Relaxed structures: Ca6VSO7

In Ca6VSO7, every V atom was replaced by Cr or Ta. Each began in the structure of Ca6VSO7, and the atoms and the lattice relaxed within its symmetry.

Ca6VSO7 (F-43m), spin-polarized, relaxed in r2SCAN:
{"group": "F-43m", "cell": {"a": 9.696}, "sites": [["Ca", "24g", 0.0117, 0.25, 0.25], ["O", "4c", 0.25, 0.25, 0.25], ["O", "24f", 0, 0, 0.2078], ["S", "4d", 0.25, 0.25, 0.75], ["V", "4a", 0, 0, 0]]}

Ca6CrSO7 (F-43m), spin-polarized, relaxed in PBEsol:
{"group": "F-43m", "cell": {"a": 9.621}, "sites": [["Ca", "24g", 0.0116, 0.25, 0.25], ["Cr", "4a", 0, 0, 0], ["O", "4c", 0.25, 0.25, 0.25], ["O", "24f", 0, 0, 0.2076], ["S", "4d", 0.25, 0.25, 0.75]]}

Ca6TaSO7 (F-43m), relaxed in PBEsol:
{"group": "F-43m", "cell": {"a": 9.721}, "sites": [["Ca", "24g", 0.0114, 0.25, 0.25], ["O", "4c", 0.25, 0.25, 0.25], ["O", "24f", 0, 0, 0.2107], ["S", "4d", 0.25, 0.25, 0.75], ["Ta", "4a", 0, 0, 0]]}
